Relaxed structures: EuHg

Films of EuHg with (110) faces were cut to different thicknesses. Each has the bulk's composition, and bare surfaces. The in-plane lattice was held at the bulk's, and all atoms relaxed.

The (110) surface of EuHg (Pm-3m), 5.4 Å film, spin-polarized, relaxed in PBEsol:
4
Lattice="3.7965 0 0 0 5.3691 0 0 0 15.6846" pbc="T T F"
Eu 0 2.685 6.46
Hg 1.898 0 6.698
Hg 1.898 2.685 8.986
Eu 0 0 9.225

The (110) surface of EuHg (Pm-3m), 5.4 Å film, spin-polarized, relaxed in r2SCAN:
4
Lattice="3.8641 0 0 0 5.4647 0 0 0 15.6846" pbc="T T F"
Eu 0 2.732 6.423
Hg 1.932 0 6.679
Hg 1.932 2.732 9.005
Eu 0 0 9.262

The (110) surface of EuHg (Pm-3m), 8.1 Å film, spin-polarized, relaxed in PBEsol:
6
Lattice="3.7965 0 0 0 5.3691 0 0 0 18.3691" pbc="T T F"
Eu 0 2.685 6.501
Hg 1.898 0 6.633
Eu 0 0 9.185
Hg 1.898 2.685 9.185
Hg 1.898 0 11.736
Eu 0 2.685 11.868

The (110) surface of EuHg (Pm-3m), 8.1 Å film, spin-polarized, relaxed in r2SCAN:
6
Lattice="3.8641 0 0 0 5.4647 0 0 0 18.3691" pbc="T T F"
Eu 0 2.732 6.449
Hg 1.932 0 6.572
Eu 0 0 9.185
Hg 1.932 2.732 9.185
Hg 1.932 0 11.797
Eu 0 2.732 11.92

The (110) surface of EuHg (Pm-3m), 10.7 Å film, spin-polarized, relaxed in PBEsol:
8
Lattice="3.7965 0 0 0 5.3691 0 0 0 21.0537" pbc="T T F"
Eu 0 2.685 6.478
Hg 1.898 0 6.668
Hg 1.898 2.685 9.093
Eu 0 0 9.239
Eu 0 2.685 11.814
Hg 1.898 0 11.96
Hg 1.898 2.685 14.386
Eu 0 0 14.575

The (110) surface of EuHg (Pm-3m), 10.7 Å film, spin-polarized, relaxed in r2SCAN:
8
Lattice="3.8641 0 0 0 5.4647 0 0 0 21.0537" pbc="T T F"
Eu 0 2.732 6.407
Hg 1.932 0 6.581
Hg 1.932 2.732 9.074
Eu 0 0 9.205
Eu 0 2.732 11.848
Hg 1.932 0 11.979
Hg 1.932 2.732 14.472
Eu 0 0 14.647

The (110) surface of EuHg (Pm-3m), 13.4 Å film, spin-polarized, relaxed in PBEsol:
10
Lattice="3.7965 0 0 0 5.3691 0 0 0 23.7383" pbc="T T F"
Eu 0 2.685 6.496
Hg 1.898 0 6.65
Hg 1.898 2.685 9.144
Eu 0 0 9.23
Hg 1.898 0 11.869
Eu 0 2.685 11.869
Eu 0 0 14.509
Hg 1.898 2.685 14.594
Hg 1.898 0 17.089
Eu 0 2.685 17.242

The (110) surface of EuHg (Pm-3m), 13.4 Å film, spin-polarized, relaxed in r2SCAN:
10
Lattice="3.8641 0 0 0 5.4647 0 0 0 23.7383" pbc="T T F"
Eu 0 2.732 6.402
Hg 1.932 0 6.555
Hg 1.932 2.732 9.092
Eu 0 0 9.176
Hg 1.932 0 11.869
Eu 0 2.732 11.869
Eu 0 0 14.562
Hg 1.932 2.732 14.646
Hg 1.932 0 17.183
Eu 0 2.732 17.336
